Relaxed structures: HfSnO4

A uniaxial stress strained HfSnO4 along [100]. Positive strain is tensile. Indices refer to the conventional cell of the ordered crystal (Cmmm). On the tetragonal axes of the simpler crystal in which Sn and Hf aren't told apart, [100] is of the type <110>. The atoms and the rest of the lattice relaxed, so that the only stress is the imposed one.

HfSnO4 (Cmmm), +1% uniaxial strain along [100], relaxed in PBE (VASP):
{"group": "Cmmm", "cell": {"a": 6.903, "b": 6.915, "c": 3.211}, "sites": [["Hf", "2a", 0, 0, 0], ["O", "4g", 0.1951, 0.5, 0], ["O", "4j", 0, 0.1934, 0.5], ["Sn", "2c", 0, 0.5, 0.5]]}

HfSnO4 (Cmmm), +2% uniaxial strain along [100], relaxed in PBE (VASP):
{"group": "Cmmm", "cell": {"a": 6.908, "b": 6.984, "c": 3.201}, "sites": [["Hf", "2a", 0, 0, 0], ["O", "4g", 0.195, 0.5, 0], ["O", "4j", 0, 0.1932, 0.5], ["Sn", "2c", 0, 0.5, 0.5]]}

HfSnO4 (Cmmm), +3% uniaxial strain along [100], relaxed in PBE (VASP):
{"group": "Cmmm", "cell": {"a": 6.913, "b": 7.052, "c": 3.191}, "sites": [["Hf", "2a", 0, 0, 0], ["O", "4g", 0.1948, 0.5, 0], ["O", "4j", 0, 0.1928, 0.5], ["Sn", "2c", 0, 0.5, 0.5]]}

HfSnO4 (Cmmm), +3% uniaxial strain along [100], other dimensions held, relaxed in PBE (VASP):
{"group": "Cmmm", "cell": {"a": 6.897, "b": 7.052, "c": 3.223}, "sites": [["Hf", "2a", 0, 0, 0], ["O", "4g", 0.1944, 0.5, 0], ["O", "4j", 0, 0.1922, 0.5], ["Sn", "2c", 0, 0.5, 0.5]]}
